BeEr3VS7 (P63)

The starting structure is that of BeEr3CrS7 (P63), with Cr replaced by V.

Method
VASP relaxed the atoms and the lattice in PBE, with PBE PAW potentials (Be, S, V_pv, Er_3), a 520 eV cutoff, Gaussian smearing of 0.05 eV and 3×3×4 k-points along the computed cell's own vectors. The spins are collinear and spin–orbit coupling is left out, so no moment has an orbital part. An atom's moment is the part within a sphere round it, so the atoms' moments needn't add up to the cell's. In a test, such moments on V to Ni lay typically 0.2 to 0.4 μB from measured ordered moments. In a test, a search of spin orders like the one below ended with antiparallel spins for three in four known antiferromagnets, and with parallel ones for seven in eight ferromagnets.

Computing times, on virtual CPUs of a shared Intel Xeon server
Method | k-points | Work | Runs | Total CPU time
PBE (VASP) | 3×3×4 | 1 cell of 24 atoms, relaxed | 4 | 95 min
A total includes any relaxation, mostly from another method's geometry, and further runs for band edges, spin states, other properties or references, whose cells and meshes can differ.

The 4f electrons of Er are frozen in the core, as in Er³⁺, so no computed moment includes theirs. By Hund's rules the free ion has 9 μB, from spin and orbit together, and a crystal's field can lower that. The PBE formation energy is against the pure elements, each relaxed by the same method. It includes the fitted corrections of Wang et al. (2021) that the Materials Project uses: −0.503 eV for each S. In a test on known compounds, such values lay typically 0.05 eV per atom from measured enthalpies, and over 0.18 in one case of ten. It doesn't show whether the crystal is stable against other compounds.

Structure
The crystal is hexagonal, P63 (No. 173), with a = 9.510 Å, c = 6.000 Å. These and the sites are of the conventional cell, and the computed one has 24 atoms.

Element | Site | Position | Spin moment in PBE, without the 4f electrons of Er (μB)
Be | 2b | 2/3, 1/3, 0.3617 | 0.00
S | 6c | 0.2311, 0.0992, 0.1825 | −0.02
S | 6c | 0.5796, 0.1000, 0.4968 | 0.00
S | 2b | 2/3, 1/3, 0.0102 | 0.00
V | 2a | 0, 0, 0.4365 | 1.53
Er | 6c | 0.2404, 0.3953, 0.2739 | 0.01

Results
Property | Method and value
Net spin moment of the 24-atom cell, without the 4f electrons of Er | PBE gives 3.50 μB
Formation energy | PBE gives −1.901 eV/atom
Volume | PBE gives 19.58 Å³ per atom

In PBE the state given has parallel spins, and no gap or one of under 0.1 eV. Its spins started with sizes of 3 μB on V. The crystal was first relaxed from a start with parallel spins, and one other pattern of signs was then tried at that geometry. The first state is the one given. The other had antiparallel spins that cancel, and lay 145 meV per atom of V above it. An order that wasn't tried may lie lower. The relaxation kept the symmetry of the atoms and their starting spins. Any distortions of under 0.02 Å were then averaged out.